C4Br4S3 (P-1)

C4Br4S3 was derived from C4Cl4S3 (P-1) by replacing Cl by Br.

Method
We optimised the atoms and lattice with plane-wave r2SCAN+D3(BJ) in our DFT code, keeping the symmetry. For comparison we relaxed it with the hybrid HSE06+D3(BJ) (our DFT code).

Computing times, on virtual CPUs of a shared AMD EPYC server
Method | k-points | One run
r2SCAN+D3(BJ) (our DFT code) | 3×3×3 | 75 s on 1 CPU
r2SCAN+rVV10 (our DFT code) | 3×3×3 | 44 s on 4 CPUs
HLE17 (VASP) | 3×3×3 | not given
HISS+SOC (our DFT code) | 3×3×3 | 5.4 min on 8 CPUs
HSE06+D3(BJ) (our DFT code) | 3×3×3 | 2 min on 2 CPUs
One run is the wall time to compute the 22-atom cell from scratch, at fixed geometry with those k-points, plus any analysis of its bands, orbitals and charges, which differs between methods. Semilocal runs correct the energies, forces and stresses of HISS+SOC (our DFT code) and HSE06+D3(BJ) (our DFT code) for a coarse k-mesh, and a single run's time leaves them out.

The formation energy's elemental references include the Br2 molecule, diamond-cubic C and the S8 molecule. HSE06+D3(BJ) (our DFT code): In tests on layered crystals, this functional made a layer's own lattice about 1% too small, and put the layers about 3% too close. The HSE06+D3(BJ) k-mesh is coarse, which can put its gap about 0.05 eV off.

Properties
Band gap (eV): r2SCAN+D3(BJ) gives 1.52, HSE06+D3(BJ) gives 2.50
Formation energy (eV/atom): r2SCAN+D3(BJ) gives 0.064, HSE06+D3(BJ) gives 0.070
Volume per atom (Å³): r2SCAN+D3(BJ) gives 22.86, HSE06+D3(BJ) gives 22.55
Bulk modulus (GPa): HSE06+D3(BJ) gives 11

In r2SCAN+D3(BJ) the gap is indirect; the valence edge is mainly S p and Br p; the conduction edge is mainly S p and Br p. Local-orbital LDA in the program SIESTA disagrees on the volume per atom, giving 20.00 Å³. The machine-learned potential SevenNet-l3i5+D3(BJ) has no result, as it relaxes the parent to another structure.

Stability
At 0 K, r2SCAN+D3(BJ) finds no imaginary vibration at the zone centre. In r2SCAN+D3(BJ) it is unstable against its elements.

Structure
data_C4Br4S3
_symmetry_space_group_name_H-M 'P-1'
_symmetry_Int_Tables_number 2
_cell_length_a 7.778
_cell_length_b 8.155
_cell_length_c 8.92
_cell_angle_alpha 110.15
_cell_angle_beta 103.51
_cell_angle_gamma 97.28
loop_
_atom_site_label
_atom_site_fract_x
_atom_site_fract_y
_atom_site_fract_z
C1 0.276 0.0469 0.188
C2 0.3417 0.18 0.1401
C3 0.3163 0.1133 0.9612
C4 0.7673 0.0666 0.1155
S1 0.1846 0.8429 0.0222
S2 0.4544 0.3934 0.2822
S3 0.3916 0.2401 0.8589
Br1 0.2828 0.0659 0.4025
Br2 0.2376 0.5494 0.2656
Br3 0.151 0.3505 0.7824
Br4 0.8229 0.2136 0.3403